Relaxed structures: LiMnAs

In LiMnAs, one Li atom in 8 was replaced by Cu or Zn. All runs used one cell of 24 atoms, in which the atoms and the lattice relaxed.

Cu substituting for Li in LiMnAs (P4/nmm), 1 in 8, spin-polarized, relaxed in PBEsol:
24
Lattice="-4.0479 -4.0492 0 4.0479 -4.0492 0 0 4.0492 11.9494" pbc="T T T"
Mn 0 -4.049 0.03
Mn -2.024 -2.025 0.039
Mn 2.024 -2.025 0.041
Mn 0 0 0.03
As 2.024 -4.09 1.441
As -2.024 -4.009 1.441
Li 0 -4.049 2.988
Cu -2.024 -2.025 2.986
Li 2.024 -2.025 2.987
Li 0 0 2.988
As 0.041 -6.074 4.534
As -0.041 -2.025 4.534
Mn 0 -4.049 5.944
Mn -2.024 -2.025 5.937
Mn 2.024 -2.025 5.933
Mn 0 0 5.944
As -2.024 0 7.341
As 2.024 0 7.341
Li 0 -4.049 8.963
Li -2.024 -2.025 8.961
Li 2.024 -2.025 8.962
Li 0 0 8.963
As 0.001 -2.025 10.584
As -0.001 2.025 10.584

Zn substituting for Li in LiMnAs (P4/nmm), 1 in 8, spin-polarized, relaxed in PBEsol:
{"group": "I-42m", "cell": {"a": 5.749, "c": 23.978}, "sites": [["As", "8i", 0.2473, 0.2473, 0.5661], ["As", "8i", 0.2493, 0.2493, 0.8175], ["Li", "2a", 0, 0, 0], ["Li", "4c", 0, 0.5, 0], ["Li", "4d", 0, 0.5, 0.25], ["Li", "4e", 0, 0, 0.2501], ["Mn", "4e", 0, 0, 0.1249], ["Mn", "4e", 0, 0, 0.3748], ["Mn", "8h", 0, 0.5, 0.1243], ["Zn", "2b", 0, 0, 0.5]]}
